Computed properties of AgCuZn2 (Pmm2)

The starting structure is a calculated one from the Alexandria database (agm003167246).

Our DFT code relaxed the cell in r2SCAN, with our DFT code's soft PAW datasets, plane waves to 500 eV, Gaussian smearing of 0.1 eV. A copy was also relaxed with PBEsol (our DFT code).

Computing times, on virtual CPUs of a shared AMD EPYC server
Method | k-points | One run
r2SCAN (our DFT code) | 14×9×8 | 87 s on 1 CPU
PBEsol (our DFT code) | 14×9×8 | 55 s on 1 CPU
r2SCAN+rVV10 (our DFT code) | 14×9×8 | 49 s on 1 CPU
HSE06 (our DFT code) | 11×7×7 | 47 s on 4 CPUs
One run is the wall time to compute the 4-atom cell from scratch, at fixed geometry with those k-points, plus any analysis of its bands, orbitals and charges, which differs between methods.

The plasma energy is the unscreened one, from the bands' slopes on the Fermi surface, which was sampled on a fine grid of its own, and not on the k-mesh. It is not the plasmon's energy, which is shifted by transitions between bands. Among metals that have been measured, Drude fits to optical data mostly come within 10% of such values for simple and noble metals. They are up to about 40% lower for transition metals and their compounds, and lower still for strongly correlated ones. The mean over directions is a root mean square. The resistivity is only the part that phonons cause in a perfect, ordered crystal, by the Boltzmann equation with harmonic phonons and no thermal expansion. In tests, half of 74 compounds measured 1.1 to 2 times r2SCAN's value, or 1.2 to 2.1 times PBEsol's, in part from their defects. A quarter measured more, carbides often several times as much, and a few about a third less than was computed. The mean over directions is the inverse of the mean conductivity, and is near a polycrystal's value.

The crystal is orthorhombic (Pmm2). Its primitive cell in POSCAR format:
AgCuZn2
1.0
2.8386 0 0.1988
0 4.3641 0
-0.3168 0 4.5235
Cu Zn Ag
1 2 1
Direct
0.086 0 0.024
0.586 0 0.5077
0.586 0.5 0.1297
0.086 0.5 0.6372

Property | Method and value
Formation energy (eV/atom) | r2SCAN gives −0.019, PBEsol gives −0.041
Volume per atom (Å³) | r2SCAN gives 14.08, PBEsol gives 13.83
Resistivity from phonons at 300 K (mean over directions), in μΩ cm | r2SCAN gives 5.44, PBEsol gives 5.19
Drude plasma energy (mean over directions), in eV | r2SCAN gives 9.16, PBEsol gives 9.01

It has no band gap in r2SCAN. It has none in HSE06 either. BEEF-vdW in the program VASP disagrees on the volume per atom, giving 15.24 Å³.

At 0 K, r2SCAN finds no imaginary vibration in a supercell of 180 atoms.